Trigonal Au2CuIn from first principles

This crystal was built from Au2AgIn (P3m1; itself made from Ag by substitution) by replacing Ag by Cu.

How was it computed?
The geometry is from PBEsol (VASP, 500 eV cutoff) under symmetry constraints. Values from the machine-learned potential SevenNet-l3i5 follow a separate relaxation.

Computing times, on virtual CPUs of a shared server
Method | k-points | One run
PBEsol (VASP) | 14×14×4 | 87 s on 1 CPU
MS2 (VASP) | 14×14×4 | 4 min on 2 CPUs
SevenNet-l3i5 | n/a | under 1 s on 1 CPU
One run is the wall time to compute the 4-atom cell from scratch, at fixed geometry with those k-points, plus any analysis of its bands, orbitals and charges, which differs between methods.

A machine-learned potential finds that this structure, once disturbed, distorts and gains at least 91 meV per atom. The plasma energy is the unscreened one, from the bands' slopes on the Fermi surface, which was sampled on a fine grid of its own, and not on the k-mesh. It is not the plasmon's energy, which is shifted by transitions between bands. Among metals that have been measured, Drude fits to optical data mostly come within 10% of such values for simple and noble metals. They are up to about 40% lower for transition metals and their compounds, and lower still for strongly correlated ones. The mean over directions is a root mean square. Spin-orbit coupling can matter with Au: in tests on metals with 5d elements, it lowered the plasma energy by 5% typically and 17% at most. The product ρλ of resistivity and mean free path follows from the Fermi surface alone, which was sampled on a fine grid of its own, and not on the k-mesh. It assumes one mean free path λ for all electrons, and gives neither ρ nor λ by itself. The smaller it is, the less resistivity a thin film's or wire's surfaces add. As a guide to real films it is rough: among metals that have been measured, fits to resistivity against thickness match it for some, and are larger for most, at times tenfold. The mean over directions is a harmonic one. Spin-orbit coupling can matter with Au: in tests on W and Pt, it raised ρλ by 10 to 25%.

Where are the atoms?
The crystal is trigonal (P3m1). Its primitive cell in extended XYZ format, in Å:
4
Lattice="3.0059 0 0 -1.5029 2.6032 0 0 0 8.6842" pbc="T T T"
Cu 0 0 8.645
In 0 1.735 2.037
Au 0 0 4.357
Au 1.503 0.868 6.672

What is known of its stability?
At 0 K, SevenNet-l3i5 finds it unstable, with imaginary vibration in a supercell of 64 atoms (down to 27i cm⁻¹). In PBEsol it is unstable against its elements.

What does the calculation predict?
Method | Formation energy (eV/atom) | Volume per atom (Å³) | Drude plasma energy (mean over directions), in eV | Resistivity times mean free path, ρλ (mean over directions), in 10⁻¹⁶ Ω m²
PBEsol | 0.057 | 16.99 | 6.53 | 12.5
SevenNet-l3i5 | 0.058 | 18.05 | n/a | n/a

It has no band gap in PBEsol.